Relaxed structures: IrSn2

In IrSn2, one Sn atom in 16 was replaced by In, Sb or Bi. All runs used one cell of 24 atoms, in which the atoms and the lattice relaxed.

IrSn2 (Fm-3m), relaxed in vdW-DF3-opt2 (Quantum ESPRESSO):
{"group": "Fm-3m", "cell": {"a": 6.381}, "sites": [["Ir", "4a", 0, 0, 0], ["Sn", "8c", 0.25, 0.25, 0.25]]}

IrSn2 (Fm-3m), relaxed in r2SCAN+D3(BJ)+SOC (our DFT code):
{"group": "Fm-3m", "cell": {"a": 6.331}, "sites": [["Ir", "4a", 0, 0, 0], ["Sn", "8c", 0.25, 0.25, 0.25]]}

In substituting for Sn in IrSn2 (Fm-3m), 1 in 16, relaxed in r2SCAN (our DFT code):
{"group": "F-43m", "cell": {"a": 12.726}, "sites": [["In", "4a", 0, 0, 0], ["Ir", "16e", 0.125, 0.125, 0.625], ["Ir", "16e", 0.1268, 0.1268, 0.1268], ["Sn", "4b", 0, 0, 0.5], ["Sn", "4c", 0.25, 0.25, 0.25], ["Sn", "4d", 0.25, 0.25, 0.75], ["Sn", "24f", 0, 0, 0.2484], ["Sn", "24g", 0.0003, 0.25, 0.75]]}

In substituting for Sn in IrSn2 (Fm-3m), 1 in 16, relaxed in PBEsol (our DFT code):
{"group": "F-43m", "cell": {"a": 12.685}, "sites": [["In", "4a", 0, 0, 0], ["Ir", "16e", 0.1249, 0.1249, 0.6249], ["Ir", "16e", 0.1267, 0.1267, 0.1267], ["Sn", "4b", 0, 0, 0.5], ["Sn", "4c", 0.25, 0.25, 0.25], ["Sn", "4d", 0.25, 0.25, 0.75], ["Sn", "24f", 0, 0, 0.2484], ["Sn", "24g", 0.0004, 0.25, 0.75]]}

In substituting for Sn in IrSn2 (Fm-3m), 1 in 16, relaxed in vdW-DF3-opt2 (Quantum ESPRESSO):
{"group": "F-43m", "cell": {"a": 12.754}, "sites": [["In", "4a", 0, 0, 0], ["Ir", "16e", 0.1249, 0.1249, 0.6249], ["Ir", "16e", 0.1267, 0.1267, 0.1267], ["Sn", "4b", 0, 0, 0.5], ["Sn", "4c", 0.25, 0.25, 0.25], ["Sn", "4d", 0.25, 0.25, 0.75], ["Sn", "24f", 0, 0, 0.2484], ["Sn", "24g", 0.0004, 0.25, 0.75]]}

In substituting for Sn in IrSn2 (Fm-3m), 1 in 16, relaxed in r2SCAN+D3(BJ)+SOC (our DFT code):
{"group": "F-43m", "cell": {"a": 12.664}, "sites": [["In", "4a", 0, 0, 0], ["Ir", "16e", 0.125, 0.125, 0.625], ["Ir", "16e", 0.1267, 0.1267, 0.1267], ["Sn", "4b", 0, 0, 0.5], ["Sn", "4c", 0.25, 0.25, 0.25], ["Sn", "4d", 0.25, 0.25, 0.75], ["Sn", "24f", 0, 0, 0.2483], ["Sn", "24g", 0.0003, 0.25, 0.75]]}

In substituting for Sn in IrSn2 (Fm-3m), 1 in 16, relaxed in HSE06 (our DFT code):
{"group": "F-43m", "cell": {"a": 12.688}, "sites": [["In", "4a", 0, 0, 0], ["Ir", "16e", 0.125, 0.125, 0.625], ["Ir", "16e", 0.1268, 0.1268, 0.1268], ["Sn", "4b", 0, 0, 0.5], ["Sn", "4c", 0.25, 0.25, 0.25], ["Sn", "4d", 0.25, 0.25, 0.75], ["Sn", "24f", 0, 0, 0.2484], ["Sn", "24g", 0.0003, 0.25, 0.75]]}

Sb substituting for Sn in IrSn2 (Fm-3m), 1 in 16, relaxed in r2SCAN (our DFT code):
{"group": "F-43m", "cell": {"a": 12.737}, "sites": [["Ir", "16e", 0.124, 0.124, 0.124], ["Ir", "16e", 0.1252, 0.1252, 0.6252], ["Sb", "4a", 0, 0, 0], ["Sn", "4b", 0, 0, 0.5], ["Sn", "4c", 0.25, 0.25, 0.25], ["Sn", "4d", 0.25, 0.25, 0.75], ["Sn", "24f", 0, 0, 0.2519], ["Sn", "24g", 0.0001, 0.25, 0.25]]}

Sb substituting for Sn in IrSn2 (Fm-3m), 1 in 16, relaxed in PBEsol (our DFT code):
{"group": "F-43m", "cell": {"a": 12.703}, "sites": [["Ir", "16e", 0.1242, 0.1242, 0.1242], ["Ir", "16e", 0.1254, 0.1254, 0.6254], ["Sb", "4a", 0, 0, 0], ["Sn", "4b", 0, 0, 0.5], ["Sn", "4c", 0.25, 0.25, 0.25], ["Sn", "4d", 0.25, 0.25, 0.75], ["Sn", "24f", 0, 0, 0.2517], ["Sn", "24g", 0.0001, 0.25, 0.25]]}

Sb substituting for Sn in IrSn2 (Fm-3m), 1 in 16, relaxed in vdW-DF3-opt2 (Quantum ESPRESSO):
{"group": "F-43m", "cell": {"a": 12.771}, "sites": [["Ir", "16e", 0.1245, 0.1245, 0.1245], ["Ir", "16e", 0.1256, 0.1256, 0.6256], ["Sb", "4a", 0, 0, 0], ["Sn", "4b", 0, 0, 0.5], ["Sn", "4c", 0.25, 0.25, 0.25], ["Sn", "4d", 0.25, 0.25, 0.75], ["Sn", "24f", 0, 0, 0.2517], ["Sn", "24g", 0.0001, 0.25, 0.25]]}

Sb substituting for Sn in IrSn2 (Fm-3m), 1 in 16, relaxed in r2SCAN+D3(BJ)+SOC (our DFT code):
{"group": "F-43m", "cell": {"a": 12.674}, "sites": [["Ir", "16e", 0.1239, 0.1239, 0.1239], ["Ir", "16e", 0.1252, 0.1252, 0.6252], ["Sb", "4a", 0, 0, 0], ["Sn", "4b", 0, 0, 0.5], ["Sn", "4c", 0.25, 0.25, 0.25], ["Sn", "4d", 0.25, 0.25, 0.75], ["Sn", "24f", 0, 0, 0.252], ["Sn", "24g", 0, 0.25, 0.25]]}

Sb substituting for Sn in IrSn2 (Fm-3m), 1 in 16, relaxed in HSE06 (our DFT code):
{"group": "F-43m", "cell": {"a": 12.681}, "sites": [["Ir", "16e", 0.1237, 0.1237, 0.1237], ["Ir", "16e", 0.1251, 0.1251, 0.6251], ["Sb", "4a", 0, 0, 0], ["Sn", "4b", 0, 0, 0.5], ["Sn", "4c", 0.25, 0.25, 0.25], ["Sn", "4d", 0.25, 0.25, 0.75], ["Sn", "24f", 0, 0, 0.2518], ["Sn", "24g", 0.0001, 0.25, 0.25]]}

Bi substituting for Sn in IrSn2 (Fm-3m), 1 in 16, relaxed in r2SCAN (our DFT code):
{"group": "F-43m", "cell": {"a": 12.783}, "sites": [["Bi", "4a", 0, 0, 0], ["Ir", "16e", 0.1261, 0.1261, 0.6261], ["Ir", "16e", 0.1275, 0.1275, 0.1275], ["Sn", "4b", 0, 0, 0.5], ["Sn", "4c", 0.25, 0.25, 0.25], ["Sn", "4d", 0.25, 0.25, 0.75], ["Sn", "24f", 0, 0, 0.2526], ["Sn", "24g", 0.0001, 0.25, 0.25]]}

Bi substituting for Sn in IrSn2 (Fm-3m), 1 in 16, relaxed in PBEsol (our DFT code):
{"group": "F-43m", "cell": {"a": 12.743}, "sites": [["Bi", "4a", 0, 0, 0], ["Ir", "16e", 0.1262, 0.1262, 0.6262], ["Ir", "16e", 0.1274, 0.1274, 0.1274], ["Sn", "4b", 0, 0, 0.5], ["Sn", "4c", 0.25, 0.25, 0.25], ["Sn", "4d", 0.25, 0.25, 0.75], ["Sn", "24f", 0, 0, 0.2524], ["Sn", "24g", 0, 0.25, 0.25]]}

Bi substituting for Sn in IrSn2 (Fm-3m), 1 in 16, relaxed in vdW-DF3-opt2 (Quantum ESPRESSO):
{"group": "F-43m", "cell": {"a": 12.809}, "sites": [["Bi", "4a", 0, 0, 0], ["Ir", "16e", 0.1264, 0.1264, 0.6264], ["Ir", "16e", 0.1277, 0.1277, 0.1277], ["Sn", "4b", 0, 0, 0.5], ["Sn", "4c", 0.25, 0.25, 0.25], ["Sn", "4d", 0.25, 0.25, 0.75], ["Sn", "24f", 0, 0, 0.2525], ["Sn", "24g", 0, 0.25, 0.25]]}

Bi substituting for Sn in IrSn2 (Fm-3m), 1 in 16, relaxed in r2SCAN+D3(BJ)+SOC (our DFT code):
{"group": "F-43m", "cell": {"a": 12.718}, "sites": [["Bi", "4a", 0, 0, 0], ["Ir", "16e", 0.1257, 0.1257, 0.6257], ["Ir", "16e", 0.1273, 0.1273, 0.1273], ["Sn", "4b", 0, 0, 0.5], ["Sn", "4c", 0.25, 0.25, 0.25], ["Sn", "4d", 0.25, 0.25, 0.75], ["Sn", "24f", 0, 0, 0.2528], ["Sn", "24g", 0.0001, 0.25, 0.75]]}

Bi substituting for Sn in IrSn2 (Fm-3m), 1 in 16, relaxed in HSE06 (our DFT code):
{"group": "F-43m", "cell": {"a": 12.727}, "sites": [["Bi", "4a", 0, 0, 0], ["Ir", "16e", 0.1259, 0.1259, 0.6259], ["Ir", "16e", 0.1272, 0.1272, 0.1272], ["Sn", "4b", 0, 0, 0.5], ["Sn", "4c", 0.25, 0.25, 0.25], ["Sn", "4d", 0.25, 0.25, 0.75], ["Sn", "24f", 0, 0, 0.2527], ["Sn", "24g", 0, 0.25, 0.25]]}
